Relaxed structures: LaNbO4

In LaNbO4, a fraction x of the La atoms was replaced by Y. Every composition used one cell of 12 atoms with 2 of these sites, and the atoms and the lattice relaxed.

LaNbO4 (I41/a), relaxed in r2SCAN (VASP):
{"group": "I4_1/a", "origin": 2, "cell": {"a": 5.403, "c": 11.607}, "sites": [["La", "4b", 0, 0.25, 0.625], ["Nb", "4a", 0, 0.25, 0.125], ["O", "16f", 0.1615, 0.0067, 0.2112]]}

LaNbO4 (I41/a), relaxed in optB88-vdW (SIESTA):
{"group": "I4_1/a", "origin": 2, "cell": {"a": 5.423, "c": 11.646}, "sites": [["La", "4b", 0, 0.25, 0.625], ["Nb", "4a", 0, 0.25, 0.125], ["O", "16f", 0.164, 0.0066, 0.2121]]}

LaYNb2O8 (I-4), relaxed in r2SCAN (VASP):
{"group": "I-4", "cell": {"a": 5.304, "c": 11.29}, "sites": [["La", "2a", 0, 0, 0], ["Nb", "2b", 0, 0, 0.5], ["Nb", "2d", 0, 0.5, 0.75], ["O", "8g", 0.1606, 0.7519, 0.4094], ["O", "8g", 0.1775, 0.2549, 0.8349], ["Y", "2c", 0, 0.5, 0.25]]}

LaYNb2O8 (I-4), relaxed in PBEsol (Quantum ESPRESSO):
{"group": "I-4", "cell": {"a": 5.275, "c": 11.193}, "sites": [["La", "2a", 0, 0, 0], ["Nb", "2b", 0, 0, 0.5], ["Nb", "2d", 0, 0.5, 0.75], ["O", "8g", 0.163, 0.752, 0.4083], ["O", "8g", 0.1801, 0.2552, 0.8359], ["Y", "2c", 0, 0.5, 0.25]]}

LaYNb2O8 (I-4), relaxed in optB88-vdW (SIESTA):
{"group": "I-4", "cell": {"a": 5.326, "c": 11.336}, "sites": [["La", "2a", 0, 0, 0], ["Nb", "2b", 0, 0, 0.5], ["Nb", "2d", 0, 0.5, 0.75], ["O", "8g", 0.1621, 0.7513, 0.4084], ["O", "8g", 0.1797, 0.2546, 0.8357], ["Y", "2c", 0, 0.5, 0.25]]}

YNbO4 (I41/a), relaxed in r2SCAN (VASP):
{"group": "I4_1/a", "origin": 2, "cell": {"a": 5.199, "c": 10.98}, "sites": [["Nb", "4a", 0, 0.25, 0.125], ["O", "16f", 0.1776, 0.0001, 0.2148], ["Y", "4b", 0, 0.25, 0.625]]}

YNbO4 (I41/a), relaxed in optB88-vdW (SIESTA):
{"group": "I4_1/a", "origin": 2, "cell": {"a": 5.224, "c": 11.031}, "sites": [["Nb", "4a", 0, 0.25, 0.125], ["O", "16f", 0.1787, 0.4992, 0.7846], ["Y", "4b", 0, 0.25, 0.625]]}
